Computed properties of Ag3SbO4 (R3c)

Ag3SbO4 was derived from Ag3PO4 (R3c) by replacing P by Sb.

Structure relaxed by r2SCAN in our DFT code. Also run on that structure: revTPSS (VASP) and BLYP (VASP). Relaxed separately: PBEsol (our DFT code).

Computing times, on virtual CPUs of a shared AMD EPYC server
Method | k-points | One run
r2SCAN (our DFT code) | 6×6×6 | 2.5 min on 1 CPU
r2SCAN (VASP) | 6×6×6 | not given
PBEsol (our DFT code) | 6×6×6 | 61 s on 1 CPU
BLYP (VASP) | 6×6×6 | not given
MVS (VASP) | 6×6×6 | not given
revTPSS (VASP) | 6×6×6 | not given
One run is the wall time to compute the 16-atom cell from scratch, at fixed geometry with those k-points, plus any analysis of its bands, orbitals and charges, which differs between methods.

The density of states is a broadened average over interpolated bands, and can be 20% or more from the value at the Fermi level itself.

Property | r2SCAN | PBEsol | revTPSS | BLYP
Formation energy (eV/atom) | −0.639 | −0.507 | n/a | n/a
Volume per atom (Å³) | 15.41 | 14.95 | n/a | n/a
Density of states within 0.4 eV of E_F (states/eV per atom) | 0.36 | 0.40 | 0.40 | 0.40

It has no band gap in r2SCAN, and the states at the Fermi level are mainly Ag d and O p.

At 0 K, PBEsol finds a vibration that is very soft or unstable. Local-orbital LDA in the program CP2K and the machine-learned potential MACE-MPA-0 relax the crystal into a higher symmetry, or very nearly so.

data_Ag3SbO4
_symmetry_space_group_name_H-M 'R3c'
_symmetry_Int_Tables_number 161
_cell_length_a 8.857
_cell_length_b 8.857
_cell_length_c 10.892
_cell_angle_alpha 90
_cell_angle_beta 90
_cell_angle_gamma 120
loop_
_atom_site_label
_atom_site_fract_x
_atom_site_fract_y
_atom_site_fract_z
O1 0 0 0.0584
O2 0.1101 0.2334 0.2899
Sb1 0 0 0.2334
Ag1 0.4119 0.0919 0.3228